Relaxed structures: Ca3Al2P4

In Ca3Al2P4, every Ca atom was replaced by Mg or Cd. Each began in the structure of Ca3Al2P4, and the atoms and the lattice relaxed within its symmetry.

Ca3Al2P4 (C2/c), relaxed in r2SCAN (VASP):
{"group": "C2/c", "cell": {"a": 12.642, "b": 9.824, "c": 6.46, "beta": 90.36}, "sites": [["Al", "8f", 0.2037, 0.124, 0.589], ["Ca", "4e", 0, 0.0987, 0.25], ["Ca", "8f", 0.1205, 0.3708, 0.9716], ["P", "8f", 0.1139, 0.3278, 0.4765], ["P", "8f", 0.1562, 0.0855, 0.9355]]}

Ca3Al2P4 (C2/c), relaxed in PBEsol (VASP):
{"group": "C2/c", "cell": {"a": 12.548, "b": 9.771, "c": 6.385, "beta": 90.83}, "sites": [["Al", "8f", 0.2039, 0.1246, 0.5893], ["Ca", "4e", 0, 0.0983, 0.25], ["Ca", "8f", 0.1205, 0.3716, 0.9719], ["P", "8f", 0.112, 0.3289, 0.475], ["P", "8f", 0.1554, 0.0877, 0.9392]]}

Ca3Al2P4 (C2/c), relaxed in rMS-RPBEl (VASP):
{"group": "C2/c", "cell": {"a": 12.788, "b": 9.937, "c": 6.526, "beta": 90.22}, "sites": [["Al", "8f", 0.2041, 0.1237, 0.5878], ["Ca", "4e", 0, 0.0971, 0.25], ["Ca", "8f", 0.1211, 0.37, 0.9696], ["P", "8f", 0.1145, 0.3269, 0.4771], ["P", "8f", 0.1567, 0.0847, 0.9339]]}

Mg3Al2P4 (C2/c), relaxed in PBEsol (VASP):
{"group": "C2/c", "cell": {"a": 12.097, "b": 8.595, "c": 6.769, "beta": 90.65}, "sites": [["Al", "8f", 0.1954, 0.1231, 0.5962], ["Mg", "4e", 0, 0.0964, 0.25], ["Mg", "8f", 0.129, 0.3807, 0.0625], ["P", "8f", 0.1092, 0.3389, 0.4394], ["P", "8f", 0.1382, 0.1024, 0.9265]]}

Mg3Al2P4 (C2/c), relaxed in rMS-RPBEl (VASP):
{"group": "C2/c", "cell": {"a": 12.494, "b": 8.558, "c": 6.894, "beta": 90.96}, "sites": [["Al", "8f", 0.1939, 0.1238, 0.5943], ["Mg", "4e", 0, 0.0996, 0.25], ["Mg", "8f", 0.1359, 0.3799, 0.064], ["P", "8f", 0.1146, 0.3417, 0.4331], ["P", "8f", 0.1369, 0.1016, 0.9207]]}

Cd3Al2P4 (C2/c), relaxed in PBEsol (VASP):
{"group": "C2/c", "cell": {"a": 10.811, "b": 11.07, "c": 6.498, "beta": 95.05}, "sites": [["Al", "8f", 0.201, 0.1187, 0.3795], ["Cd", "4e", 0, 0.1533, 0.75], ["Cd", "8f", 0.1251, 0.352, 0.1004], ["P", "8f", 0.105, 0.3015, 0.4927], ["P", "8f", 0.1729, 0.0765, 0.0162]]}

Cd3Al2P4 (C2/c), relaxed in rMS-RPBEl (VASP):
{"group": "C2/c", "cell": {"a": 10.966, "b": 11.316, "c": 6.582, "beta": 95.85}, "sites": [["Al", "8f", 0.207, 0.1173, 0.379], ["Cd", "4e", 0, 0.1473, 0.75], ["Cd", "8f", 0.1238, 0.3462, 0.1035], ["P", "8f", 0.1055, 0.2928, 0.4929], ["P", "8f", 0.1802, 0.0746, 0.016]]}

Cd3Al2P4 (C2/c), held on the lattice of Ca3Al2P4, relaxed in r2SCAN (VASP):
{"group": "C2/c", "cell": {"a": 12.64, "b": 9.825, "c": 6.461, "beta": 90.34}, "sites": [["Al", "8f", 0.1932, 0.1252, 0.6095], ["Cd", "4e", 0, 0.1867, 0.25], ["Cd", "8f", 0.1529, 0.3821, 0.8885], ["P", "8f", 0.1227, 0.342, 0.4914], ["P", "8f", 0.1505, 0.0924, 0.9688]]}

Cd3Al2P4 (C2/c), held on the lattice of Ca3Al2P4, relaxed in PBEsol (VASP):
{"group": "C2/c", "cell": {"a": 12.548, "b": 9.771, "c": 6.385, "beta": 90.83}, "sites": [["Al", "8f", 0.1904, 0.1273, 0.608], ["Cd", "4e", 0, 0.1897, 0.25], ["Cd", "8f", 0.1583, 0.3822, 0.8855], ["P", "8f", 0.1231, 0.348, 0.4869], ["P", "8f", 0.1448, 0.0938, 0.9703]]}

Cd3Al2P4 (C2/c), held on the lattice of Ca3Al2P4, relaxed in rMS-RPBEl (VASP):
{"group": "C2/c", "cell": {"a": 12.781, "b": 9.935, "c": 6.533, "beta": 90.17}, "sites": [["Al", "8f", 0.1915, 0.1262, 0.6084], ["Cd", "4e", 0, 0.1938, 0.25], ["Cd", "8f", 0.1652, 0.3819, 0.877], ["P", "8f", 0.1254, 0.3431, 0.4892], ["P", "8f", 0.1466, 0.0911, 0.9678]]}
